Relaxed structures: TiSSe

Sheets with different numbers of (0001) layers were taken from layered TiSSe, stacked as in the bulk. Indices refer to the conventional cell of the ordered crystal (P63mc). Each sheet stands free in vacuum, and its atoms and in-plane lattice relaxed.

A sheet of TiSSe (P63mc), 2 layers, relaxed in PBE+D3(BJ) (GPAW):
6
Lattice="3.4207 0 0 -1.7104 2.9625 0 0 0 21.9001" pbc="T T F"
S 0 0 6.477
Ti 0 1.975 7.842
Se 1.71 0.987 9.472
S 0 0 12.429
Ti 1.71 0.987 13.791
Se 0 1.975 15.428

A sheet of TiSSe (P63mc), 3 layers, relaxed in PBE+D3(BJ) (GPAW):
9
Lattice="3.419 0 0 -1.7095 2.961 0 0 0 27.8096" pbc="T T F"
S 0 0 6.472
Ti 0 1.974 7.837
Se 1.71 0.987 9.468
S 0 0 12.407
Ti 1.71 0.987 13.773
Se 0 1.974 15.4
S 0 0 18.344
Ti 0 1.974 19.707
Se 1.71 0.987 21.344

A sheet of TiSSe (P63mc), 5 layers, relaxed in PBE+D3(BJ) (GPAW):
15
Lattice="3.4178 0 0 -1.7089 2.9599 0 0 0 39.6286" pbc="T T F"
S 0 0 6.491
Ti 0 1.973 7.855
Se 1.709 0.987 9.487
S 0 0 12.417
Ti 1.709 0.987 13.784
Se 0 1.973 15.41
S 0 0 18.318
Ti 0 1.973 19.684
Se 1.709 0.987 21.309
S 0 0 24.218
Ti 1.709 0.987 25.584
Se 0 1.973 27.211
S 0 0 30.144
Ti 0 1.973 31.506
Se 1.709 0.987 33.144
